Relaxed structures: Zr8C3N2

Films of Zr8C3N2 with (110) faces were cut to different thicknesses. Each has the bulk's composition, and bare surfaces. Indices refer to the conventional cell of the ordered crystal (C2/m). The in-plane lattice was held at the bulk's, and all atoms relaxed.

Zr8C3N2 (C2/m), relaxed in PBEsol:
{"group": "C2/m", "cell": {"a": 11.328, "b": 6.54, "c": 5.689, "beta": 109.91}, "sites": [["C", "2a", 0, 0, 0], ["C", "4h", 0, 0.2508, 0.5], ["N", "4i", 0.2497, 0.5, 0.4983], ["Zr", "4i", 0.1208, 0, 0.7419], ["Zr", "4i", 0.1243, 0.5, 0.7289], ["Zr", "8j", 0.125, 0.2422, 0.2642]]}

The (110) surface of Zr8C3N2 (C2/m), 5.6 Å film, relaxed in r2SCAN:
13
Lattice="5.7475 -0.0016 0 -1.9503 6.3034 0 0 0 17.1879" pbc="T T F"
Zr 1.659 5.682 6.591
Zr 2.796 2.571 6.678
N 1.965 0.588 7.177
C 0.923 3.724 7.172
Zr 0.037 1.73 7.836
Zr -0.958 4.849 7.912
C 3.798 2.85 8.594
Zr 2.806 0.853 9.276
Zr 1.811 3.972 9.352
C 0.925 1.978 10.016
N -0.116 5.114 10.011
Zr -0.947 3.131 10.51
Zr 0.189 0.02 10.597

The (110) surface of Zr8C3N2 (C2/m), 5.6 Å film, relaxed in PBEsol:
13
Lattice="5.6892 0 0 -1.9288 6.2492 0 0 0 17.1879" pbc="T T F"
Zr 1.664 5.64 6.624
Zr 2.763 2.545 6.686
N 1.934 0.577 7.182
C 0.911 3.692 7.176
Zr 0.038 1.721 7.855
Zr -0.938 4.813 7.912
C 3.76 2.827 8.594
Zr 2.77 0.841 9.276
Zr 1.793 3.933 9.333
C 0.92 1.962 10.012
N -0.102 5.077 10.006
Zr -0.932 3.109 10.502
Zr 0.167 0.014 10.564

The (110) surface of Zr8C3N2 (C2/m), 11.1 Å film, relaxed in r2SCAN:
26
Lattice="5.7475 -0.0016 0 -1.9503 6.3034 0 0 0 22.7612" pbc="T T F"
Zr 1.691 5.704 6.544
Zr 2.829 2.574 6.662
N 2.008 0.588 7.188
C 0.967 3.744 7.15
Zr 0.076 1.759 7.862
Zr -0.882 4.852 7.93
C 3.828 2.858 8.557
Zr 2.824 0.875 9.308
Zr 1.881 3.985 9.318
C 0.94 1.987 9.971
N -0.028 5.143 9.981
Zr -0.891 3.161 10.623
Zr -1.834 6.298 10.677
Zr 1.734 2.255 12.084
Zr 0.791 5.393 12.138
C 0.91 0.263 12.79
N -0.072 3.411 12.78
Zr 3.766 4.568 13.443
Zr 4.773 1.374 13.453
C 1.818 5.694 14.204
Zr 0.782 3.702 14.832
Zr 1.773 0.491 14.899
N -0.159 1.663 15.573
C -1.068 4.81 15.611
Zr 2.818 5.978 16.099
Zr 3.956 2.848 16.217

The (110) surface of Zr8C3N2 (C2/m), 11.1 Å film, relaxed in PBEsol:
26
Lattice="5.6892 0 0 -1.9288 6.2492 0 0 0 22.7612" pbc="T T F"
Zr 1.685 5.66 6.598
Zr 2.795 2.547 6.693
N 1.969 0.579 7.21
C 0.953 3.71 7.185
Zr 0.074 1.743 7.9
Zr -0.872 4.816 7.96
C 3.787 2.834 8.585
Zr 2.796 0.865 9.32
Zr 1.862 3.947 9.328
C 0.931 1.97 9.989
N -0.028 5.101 9.997
Zr -0.887 3.135 10.634
Zr -1.828 6.243 10.683
Zr 1.731 2.238 12.078
Zr 0.79 5.346 12.128
C 0.9 0.262 12.772
N -0.069 3.38 12.764
Zr 4.725 1.367 13.442
Zr 3.73 4.534 13.433
C 1.805 5.647 14.176
Zr 0.774 3.665 14.802
Zr 1.758 0.489 14.861
N -0.138 1.653 15.551
C -1.05 4.771 15.577
Zr 2.797 5.934 16.068
Zr 3.907 2.821 16.163

The (110) surface of Zr8C3N2 (C2/m), 16.7 Å film, relaxed in r2SCAN:
39
Lattice="5.7475 -0.0016 0 -1.9503 6.3034 0 0 0 28.3345" pbc="T T F"
Zr 1.678 5.7 6.522
Zr 2.826 2.577 6.645
C 0.957 3.739 7.125
N 1.998 0.588 7.156
Zr 0.073 1.758 7.842
Zr -0.894 4.85 7.91
C 3.829 2.86 8.54
Zr 2.832 0.87 9.273
Zr 1.879 3.985 9.289
C 0.937 1.985 9.953
N -0.032 5.142 9.964
Zr -0.889 3.162 10.605
Zr -1.821 6.298 10.65
Zr 1.762 2.265 12.051
Zr 0.821 5.397 12.113
C 0.926 0.266 12.761
N -0.057 3.411 12.77
Zr 4.838 1.375 13.499
Zr 3.804 4.595 13.482
C 1.849 5.702 14.167
Zr 0.81 3.726 14.836
Zr 1.844 0.506 14.852
N -0.043 1.692 15.565
C -1.025 4.836 15.573
Zr 2.877 6.007 16.221
Zr 3.886 2.836 16.284
Zr 0.789 1.94 17.729
Zr -0.229 5.107 17.684
C 4.711 3.116 18.382
N 3.73 6.262 18.37
Zr 3.768 1.115 19.046
Zr 2.816 4.231 19.061
C 1.819 2.241 19.794
Zr 0.794 0.253 20.424
Zr -0.173 3.344 20.492
C 4.691 1.362 21.209
N 3.65 4.513 21.179
Zr 2.821 2.524 21.69
Zr 2.019 5.704 21.812

The (110) surface of Zr8C3N2 (C2/m), 16.7 Å film, relaxed in PBEsol:
39
Lattice="5.6892 0 0 -1.9288 6.2492 0 0 0 28.3345" pbc="T T F"
Zr 1.674 5.658 6.599
Zr 2.793 2.55 6.695
N 1.962 0.58 7.205
C 0.946 3.706 7.183
Zr 0.07 1.743 7.903
Zr -0.88 4.815 7.963
C 3.786 2.836 8.59
Zr 2.799 0.863 9.312
Zr 1.86 3.947 9.323
C 0.929 1.969 9.992
N -0.03 5.101 10.002
Zr -0.884 3.136 10.64
Zr -1.816 6.244 10.684
Zr 1.752 2.247 12.074
Zr 0.815 5.349 12.129
C 0.916 0.265 12.771
N -0.056 3.381 12.778
Zr 4.784 1.369 13.506
Zr 3.766 4.556 13.489
C 1.831 5.654 14.167
Zr 1.826 0.503 14.846
Zr 0.807 3.69 14.828
N -0.041 1.678 15.557
C -1.014 4.794 15.563
Zr 2.848 5.959 16.206
Zr 3.839 2.812 16.26
Zr 0.787 1.923 17.694
Zr -0.21 5.064 17.651
C 4.663 3.09 18.342
N 3.693 6.207 18.332
Zr 3.732 1.112 19.011
Zr 2.793 4.196 19.023
C 1.806 2.223 19.745
Zr 0.783 0.244 20.372
Zr -0.167 3.316 20.432
N 3.63 4.479 21.129
C 4.646 1.352 21.151
Zr 2.799 2.509 21.639
Zr 1.989 5.65 21.736
